Relaxed structures: FeGe2

In FeGe2, one Ge atom in 16 was replaced by As, Sn or Sb. All runs used one cell of 24 atoms, in which the atoms and the lattice relaxed.

FeGe2 (I4/mcm), spin-polarized, relaxed in r2SCAN+rVV10:
{"group": "I4/mcm", "cell": {"a": 5.885, "c": 4.888}, "sites": [["Fe", "4a", 0, 0, 0.25], ["Ge", "8h", 0.1549, 0.3451, 0.5]]}

As substituting for Ge in FeGe2 (I4/mcm), 1 in 16, spin-polarized, relaxed in r2SCAN:
{"group": "Imm2", "cell": {"a": 8.366, "b": 9.861, "c": 8.407}, "sites": [["As", "2b", 0, 0.5, 0.1518], ["Fe", "8e", 0.2475, 0.3753, 0.2491], ["Fe", "8e", 0.2497, 0.3745, 0.7511], ["Ge", "2a", 0, 0, 0.1549], ["Ge", "2a", 0, 0, 0.8439], ["Ge", "2b", 0, 0.5, 0.842], ["Ge", "4c", 0.1544, 0, 0.4986], ["Ge", "4c", 0.1551, 0.5, 0.5015], ["Ge", "4d", 0, 0.2453, 0.3484], ["Ge", "4d", 0, 0.2493, 0.6561], ["Ge", "8e", 0.155, 0.2475, 0.9993]]}

As substituting for Ge in FeGe2 (I4/mcm), 1 in 16, spin-polarized, relaxed in PBEsol:
{"group": "Imm2", "cell": {"a": 8.174, "b": 9.811, "c": 8.218}, "sites": [["As", "2b", 0, 0.5, 0.1543], ["Fe", "8e", 0.2469, 0.3757, 0.2487], ["Fe", "8e", 0.2493, 0.3747, 0.7514], ["Ge", "2a", 0, 0, 0.1571], ["Ge", "2a", 0, 0, 0.8419], ["Ge", "2b", 0, 0.5, 0.8403], ["Ge", "4c", 0.1566, 0, 0.4992], ["Ge", "4c", 0.1572, 0.5, 0.5014], ["Ge", "4d", 0, 0.2468, 0.3455], ["Ge", "4d", 0, 0.2487, 0.6579], ["Ge", "8e", 0.1571, 0.2475, 0.9995]]}

As substituting for Ge in FeGe2 (I4/mcm), 1 in 16, spin-polarized, relaxed in r2SCAN+rVV10:
{"group": "Imm2", "cell": {"a": 8.323, "b": 9.822, "c": 8.363}, "sites": [["As", "2b", 0, 0.5, 0.152], ["Fe", "8e", 0.2476, 0.3753, 0.2491], ["Fe", "8e", 0.2497, 0.3746, 0.7511], ["Ge", "2a", 0, 0, 0.155], ["Ge", "2a", 0, 0, 0.8439], ["Ge", "2b", 0, 0.5, 0.842], ["Ge", "4c", 0.1545, 0, 0.4988], ["Ge", "4c", 0.1552, 0.5, 0.5014], ["Ge", "4d", 0, 0.2458, 0.3482], ["Ge", "4d", 0, 0.2492, 0.6561], ["Ge", "8e", 0.1551, 0.2475, 0.9993]]}

Sn substituting for Ge in FeGe2 (I4/mcm), 1 in 16, spin-polarized, relaxed in r2SCAN:
{"group": "Imm2", "cell": {"a": 8.5, "b": 9.873, "c": 8.455}, "sites": [["Fe", "8e", 0.2437, 0.127, 0.7524], ["Fe", "8e", 0.2493, 0.1248, 0.2497], ["Ge", "2a", 0, 0, 0.1547], ["Ge", "2a", 0, 0, 0.8467], ["Ge", "2b", 0, 0.5, 0.8298], ["Ge", "4c", 0.1538, 0, 0.5], ["Ge", "4c", 0.1556, 0.5, 0.4989], ["Ge", "4d", 0, 0.247, 0.3476], ["Ge", "4d", 0, 0.2495, 0.6553], ["Ge", "8e", 0.1554, 0.248, 0.0013], ["Sn", "2b", 0, 0.5, 0.1512]]}

Sn substituting for Ge in FeGe2 (I4/mcm), 1 in 16, spin-polarized, relaxed in PBEsol:
{"group": "Imm2", "cell": {"a": 8.295, "b": 9.811, "c": 8.252}, "sites": [["Fe", "8e", 0.2433, 0.1279, 0.7527], ["Fe", "8e", 0.2491, 0.1241, 0.2495], ["Ge", "2a", 0, 0, 0.156], ["Ge", "2a", 0, 0, 0.8444], ["Ge", "2b", 0, 0.5, 0.8292], ["Ge", "4c", 0.1555, 0, 0.5008], ["Ge", "4c", 0.158, 0.5, 0.4987], ["Ge", "4d", 0, 0.2466, 0.3454], ["Ge", "4d", 0, 0.2501, 0.6569], ["Ge", "8e", 0.1574, 0.2492, 0.0009], ["Sn", "2b", 0, 0.5, 0.1545]]}

Sn substituting for Ge in FeGe2 (I4/mcm), 1 in 16, spin-polarized, relaxed in r2SCAN+rVV10:
{"group": "Imm2", "cell": {"a": 8.445, "b": 9.831, "c": 8.4}, "sites": [["Fe", "8e", 0.2437, 0.1271, 0.7525], ["Fe", "8e", 0.2492, 0.1247, 0.2497], ["Ge", "2a", 0, 0, 0.1547], ["Ge", "2a", 0, 0, 0.8468], ["Ge", "2b", 0, 0.5, 0.8299], ["Ge", "4c", 0.1538, 0, 0.5002], ["Ge", "4c", 0.1555, 0.5, 0.499], ["Ge", "4d", 0, 0.2469, 0.3475], ["Ge", "4d", 0, 0.2496, 0.6552], ["Ge", "8e", 0.1555, 0.2483, 0.0012], ["Sn", "2b", 0, 0.5, 0.1515]]}

Sb substituting for Ge in FeGe2 (I4/mcm), 1 in 16, spin-polarized, relaxed in r2SCAN:
{"group": "Imm2", "cell": {"a": 8.463, "b": 9.9, "c": 8.456}, "sites": [["Fe", "8e", 0.246, 0.1265, 0.7514], ["Fe", "8e", 0.2496, 0.1251, 0.251], ["Ge", "2a", 0, 0, 0.155], ["Ge", "2a", 0, 0, 0.8453], ["Ge", "2b", 0, 0.5, 0.8278], ["Ge", "4c", 0.1531, 0, 0.4989], ["Ge", "4c", 0.1561, 0.5, 0.5006], ["Ge", "4d", 0, 0.244, 0.3493], ["Ge", "4d", 0, 0.2485, 0.6564], ["Ge", "8e", 0.1559, 0.2454, 0.0006], ["Sb", "2b", 0, 0.5, 0.1498]]}

Sb substituting for Ge in FeGe2 (I4/mcm), 1 in 16, spin-polarized, relaxed in PBEsol:
{"group": "Imm2", "cell": {"a": 8.264, "b": 9.853, "c": 8.255}, "sites": [["Fe", "8e", 0.2462, 0.1275, 0.7514], ["Fe", "8e", 0.2495, 0.1242, 0.2508], ["Ge", "2a", 0, 0, 0.156], ["Ge", "2a", 0, 0, 0.8428], ["Ge", "2b", 0, 0.5, 0.8277], ["Ge", "4c", 0.1549, 0, 0.5002], ["Ge", "4c", 0.1584, 0.5, 0.4998], ["Ge", "4d", 0, 0.2446, 0.3469], ["Ge", "4d", 0, 0.2492, 0.658], ["Ge", "8e", 0.1577, 0.2469, 0.0004], ["Sb", "2b", 0, 0.5, 0.1533]]}

Sb substituting for Ge in FeGe2 (I4/mcm), 1 in 16, spin-polarized, relaxed in r2SCAN+rVV10:
{"group": "Imm2", "cell": {"a": 8.419, "b": 9.861, "c": 8.413}, "sites": [["Fe", "8e", 0.2461, 0.1265, 0.7514], ["Fe", "8e", 0.2496, 0.1251, 0.2509], ["Ge", "2a", 0, 0, 0.155], ["Ge", "2a", 0, 0, 0.8454], ["Ge", "2b", 0, 0.5, 0.8279], ["Ge", "4c", 0.1532, 0, 0.4991], ["Ge", "4c", 0.1561, 0.5, 0.5006], ["Ge", "4d", 0, 0.244, 0.3492], ["Ge", "4d", 0, 0.2487, 0.6563], ["Ge", "8e", 0.1559, 0.2456, 0.0005], ["Sb", "2b", 0, 0.5, 0.1499]]}
